Relaxed structures: Ta2NbSi6

Films of Ta2NbSi6 with (001) faces were cut to different thicknesses. Each has the bulk's composition, and bare surfaces. Indices refer to the conventional cell of the ordered crystal (C222). On the hexagonal axes of the simpler crystal in which Nb and Ta aren't told apart, (001) is of the type {0001}. The in-plane lattice was held at the bulk's, and all atoms relaxed.

Ta2NbSi6 (C222), relaxed in PBEsol (VASP):
{"group": "C222", "cell": {"a": 4.765, "b": 8.256, "c": 6.56}, "sites": [["Nb", "2b", 0, 0.5, 0], ["Si", "4g", 0, 0.1595, 0], ["Si", "8l", 0.2394, 0.0792, 0.3327], ["Ta", "4k", 0.25, 0.25, 0.6655]]}

The (001) surface of Ta2NbSi6 (C222), 6.6 Å film, relaxed in PBEsol (VASP):
9
Lattice="4.7662 0 0 -2.3819 4.127 0 0 0 17.3888" pbc="T T F"
Si 0.011 1.41 6.439
Si 2.373 2.717 6.439
Ta 2.383 0 6.579
Si 1.131 0.653 8.694
Nb -1.191 2.063 8.694
Si 1.253 3.474 8.694
Ta 1.192 2.063 10.81
Si 3.54 0.696 10.95
Si -1.155 3.431 10.95

The (001) surface of Ta2NbSi6 (C222), 13.1 Å film, relaxed in PBEsol (VASP):
18
Lattice="4.7662 0 0 -2.3819 4.127 0 0 0 23.9487" pbc="T T F"
Si -0.003 1.416 6.426
Si 2.387 2.711 6.426
Ta 2.383 0 6.569
Si 1.136 0.651 8.669
Nb -1.191 2.063 8.707
Si 1.248 3.476 8.669
Si 3.618 0.656 10.875
Ta 1.192 2.063 10.879
Si -1.234 3.471 10.875
Ta 2.383 0 13.069
Si 0.006 1.322 13.074
Si 2.378 2.805 13.074
Nb -1.191 2.063 15.242
Si 1.132 0.658 15.28
Si 1.253 3.469 15.28
Ta 1.192 2.063 17.38
Si 3.542 0.711 17.523
Si -1.157 3.416 17.523

The (001) surface of Ta2NbSi6 (C222), 19.7 Å film, relaxed in PBEsol (VASP):
27
Lattice="4.7662 0 0 -2.3819 4.127 0 0 0 30.5085" pbc="T T F"
Si -0.006 1.413 6.425
Si 2.391 2.714 6.425
Ta 2.383 0 6.566
Si 1.137 0.651 8.666
Nb -1.191 2.063 8.706
Si 1.247 3.476 8.666
Si 3.618 0.652 10.868
Ta 1.192 2.063 10.878
Si -1.234 3.474 10.868
Ta 2.383 0 13.063
Si -0.006 1.317 13.064
Si 2.39 2.81 13.064
Si 1.141 0.658 15.254
Nb -1.191 2.063 15.254
Si 1.243 3.469 15.254
Si 3.629 0.664 17.444
Ta 1.192 2.063 17.446
Si -1.244 3.463 17.444
Ta 2.383 0 19.63
Si 0.009 1.32 19.641
Si 2.375 2.807 19.641
Si 1.132 0.659 21.843
Nb -1.191 2.063 21.802
Si 1.252 3.468 21.843
Ta 1.192 2.063 23.943
Si 3.546 0.712 24.083
Si -1.162 3.415 24.083
